Relaxed structures: CuFeBr3I

In CuFeBr3I, one Br atom in 12 (site 2 of 3) was replaced by S or Se. All runs used one cell of 24 atoms, in which the atoms and the lattice relaxed.

CuFeBr3I (P1), spin-polarized, relaxed in r2SCAN:
24
Lattice="5.8259 5.9492 0.0305 5.8719 -5.9684 -0.0196 -0.0651 5.6387 -10.9102" pbc="T T T"
Br 7.315 1.024 -9.6
Br 4.273 4.291 -9.56
Br 10.122 4.282 -9.555
Br 7.292 6.983 -9.575
Fe 2.852 5.646 -8.236
Fe 8.701 5.636 -8.23
I 4.362 1.217 -6.856
Br 1.525 4.27 -6.839
Br 7.374 4.261 -6.833
I 4.34 7.176 -6.831
Cu 2.899 2.804 -5.468
Cu 8.748 2.794 -5.462
Br 4.423 -1.791 -4.148
Br 1.382 1.477 -4.108
Br 7.23 1.467 -4.102
Br 4.4 4.168 -4.123
Fe 5.832 -3.137 -2.803
Fe 5.809 2.822 -2.778
I 7.319 -1.607 -1.398
Br 4.482 1.446 -1.381
Br 10.331 1.437 -1.375
I 7.296 4.351 -1.373
Cu 5.856 -0.02 -0.01
Cu 5.833 5.938 0.015

CuFeBr3I (P1), spin-polarized, relaxed in PBEsol:
24
Lattice="5.6982 5.8175 0.0383 5.7271 -5.8206 -0.0216 -0.0616 5.4968 -10.7557" pbc="T T T"
Br 7.134 1.039 -9.47
Br 4.172 4.15 -9.436
Br 9.885 4.148 -9.428
Br 7.12 6.858 -9.44
Fe 2.791 5.512 -8.117
Fe 8.504 5.511 -8.109
I 4.293 1.184 -6.757
Br 1.463 4.167 -6.731
Br 7.176 4.165 -6.722
I 4.278 7.003 -6.727
Cu 2.834 2.739 -5.38
Cu 8.547 2.738 -5.372
Br 4.309 -1.709 -4.096
Br 1.347 1.402 -4.063
Br 7.059 1.401 -4.054
Br 4.294 4.11 -4.066
Fe 5.693 -3.056 -2.765
Fe 5.678 2.763 -2.735
I 7.18 -1.565 -1.375
Br 4.35 1.417 -1.349
Br 10.063 1.416 -1.34
I 7.165 4.254 -1.345
Cu 5.721 -0.01 0.002
Cu 5.707 5.809 0.032

CuFeBr3I (P1), spin-polarized, relaxed in HSE06:
24
Lattice="6.0985 6.2652 0.0437 6.1437 -6.2826 -0.0328 -0.0669 5.9124 -10.8416" pbc="T T T"
Br 7.671 0.944 -9.539
Br 4.436 4.611 -9.492
Br 10.557 4.602 -9.486
Br 7.649 7.218 -9.501
Fe 2.987 5.932 -8.177
Fe 9.108 5.923 -8.172
I 4.468 1.243 -6.832
Br 1.703 4.524 -6.785
Br 7.824 4.515 -6.779
I 4.445 7.517 -6.794
Cu 3.046 2.918 -5.451
Cu 9.167 2.909 -5.446
Br 4.644 -2.008 -4.121
Br 1.409 1.659 -4.074
Br 7.53 1.65 -4.068
Br 4.622 4.266 -4.083
Fe 6.103 -3.303 -2.792
Fe 6.081 2.971 -2.754
I 7.562 -1.717 -1.408
Br 4.797 1.563 -1.361
Br 10.918 1.555 -1.356
I 7.539 4.556 -1.37
Cu 6.14 -0.043 -0.028
Cu 6.118 6.231 0.011

S substituting for Br (site 2 of 3) in CuFeBr3I (P1), 1 in 12, spin-polarized, relaxed in r2SCAN:
24
Lattice="5.7891 5.8759 0.0164 5.8485 -5.9085 -0.0048 -0.0702 5.6044 -10.9352" pbc="T T T"
Cu 5.764 5.589 -10.923
Cu 5.716 11.464 -10.901
Br 7.271 1.059 -9.573
Br 10.066 4.21 -9.565
Br 4.242 4.262 -9.561
Br 7.253 6.909 -9.557
Fe 8.588 5.463 -8.183
Fe 2.822 5.603 -8.241
I 4.325 1.173 -6.859
S 7.362 4.196 -6.929
Br 1.513 4.23 -6.836
I 4.311 7.13 -6.807
Cu 8.658 3.031 -5.714
Cu 2.903 2.77 -5.463
Br 4.41 -1.773 -4.155
Br 7.241 1.516 -4.152
Br 1.38 1.423 -4.119
Br 4.377 4.153 -4.118
Fe 5.808 -3.141 -2.794
Fe 5.791 2.785 -2.797
I 7.283 -1.595 -1.406
Br 4.457 1.399 -1.415
Br 10.261 1.399 -1.359
I 7.268 4.293 -1.353

S substituting for Br (site 2 of 3) in CuFeBr3I (P1), 1 in 12, spin-polarized, relaxed in PBEsol:
24
Lattice="5.6079 5.7191 0.0528 5.6404 -5.7263 -0.0094 -0.0861 5.4047 -10.824" pbc="T T T"
Cu 11.141 5.373 -10.743
Br 6.982 1.039 -9.484
Br 4.09 4.05 -9.462
Br 6.974 6.76 -9.465
Br 9.689 3.997 -9.447
Fe 2.724 5.418 -8.144
Fe 8.331 5.376 -8.138
I 4.207 1.136 -6.79
Br 1.397 4.082 -6.754
S 7.272 4.184 -6.821
I 4.212 6.889 -6.734
Cu 8.313 2.851 -5.513
Cu 2.781 2.68 -5.382
Br 4.236 -1.67 -4.103
Br 1.313 1.315 -4.078
Br 6.973 1.399 -4.112
Br 4.225 4.081 -4.091
Fe 5.594 -3.032 -2.763
Fe 5.58 2.715 -2.752
I 7.088 -1.548 -1.378
Br 4.249 1.354 -1.385
Br 9.861 1.379 -1.299
I 7.052 4.159 -1.296
Cu 5.632 -0.008 0.022

S substituting for Br (site 2 of 3) in CuFeBr3I (P1), 1 in 12, spin-polarized, relaxed in HSE06:
24
Lattice="6.0633 6.1845 0.0269 6.1512 -6.2442 -0.0192 -0.0823 5.8877 -10.8594" pbc="T T T"
Br 7.634 0.955 -9.495
Br 10.51 4.487 -9.513
Br 4.408 4.598 -9.467
Br 7.622 7.14 -9.487
Fe 9.032 5.753 -8.152
Fe 2.94 5.896 -8.168
S 7.839 4.407 -6.878
I 4.442 1.173 -6.797
Br 1.685 4.476 -6.773
I 4.412 7.475 -6.742
Cu 9.177 3.188 -5.758
Cu 3.054 2.877 -5.442
Br 4.644 -1.994 -4.12
Br 1.39 1.608 -4.081
Br 7.558 1.693 -4.106
Br 4.597 4.24 -4.067
Fe 6.094 -3.33 -2.779
Fe 6.076 2.925 -2.775
I 7.533 -1.73 -1.408
Br 4.783 1.498 -1.403
Br 10.863 1.478 -1.351
I 7.521 4.5 -1.355
Cu 6.135 -0.037 -0.007
Cu 6.056 6.132 0.021

Se substituting for Br (site 2 of 3) in CuFeBr3I (P1), 1 in 12, spin-polarized, relaxed in r2SCAN:
24
Lattice="5.7835 5.8766 0.0085 5.8464 -5.9124 0.003 -0.072 5.6207 -10.9811" pbc="T T T"
Cu -0.067 5.613 -10.967
Br 7.264 1.071 -9.594
Br 10.066 4.222 -9.615
Br 4.233 4.279 -9.624
Br 7.263 6.952 -9.636
Fe 8.596 5.512 -8.266
Fe 2.823 5.611 -8.28
Se 7.235 4.185 -6.959
I 4.324 1.18 -6.877
Br 1.518 4.236 -6.872
I 4.318 7.128 -6.846
Cu 8.661 2.983 -5.682
Cu 2.898 2.783 -5.486
Br 4.413 -1.765 -4.159
Br 1.38 1.436 -4.137
Br 7.239 1.492 -4.136
Br 4.381 4.148 -4.132
Fe 5.807 -3.134 -2.797
Fe 5.791 2.784 -2.8
I 7.284 -1.598 -1.399
Br 4.453 1.411 -1.411
Br 10.262 1.4 -1.37
I 7.268 4.307 -1.373
Cu 5.833 -0.009 0.007

Se substituting for Br (site 2 of 3) in CuFeBr3I (P1), 1 in 12, spin-polarized, relaxed in PBEsol:
24
Lattice="5.5703 5.6724 0.0256 5.6206 -5.6968 -0.0036 -0.0745 5.3984 -10.9046" pbc="T T T"
Cu 5.543 -0.3 -10.88
Br 4.077 4.035 -9.561
Br 6.967 6.749 -9.561
Br 6.978 1.078 -9.541
Br 9.683 4.01 -9.515
Fe 8.285 5.344 -8.201
Fe 2.722 5.393 -8.224
Se 6.991 4.063 -6.922
I 4.219 1.167 -6.85
Br 1.396 4.074 -6.817
I 4.218 6.847 -6.801
Cu 8.302 2.792 -5.554
Cu 2.779 2.69 -5.429
Br 4.227 -1.643 -4.141
Br 1.326 1.316 -4.116
Br 6.943 1.358 -4.12
Br 4.226 4.069 -4.122
Fe 5.583 -3.007 -2.793
Fe 5.559 2.684 -2.773
I 7.071 -1.536 -1.389
Br 4.214 1.351 -1.392
Br 9.821 1.358 -1.348
I 7.034 4.136 -1.331
Cu 5.604 -0.005 0.009
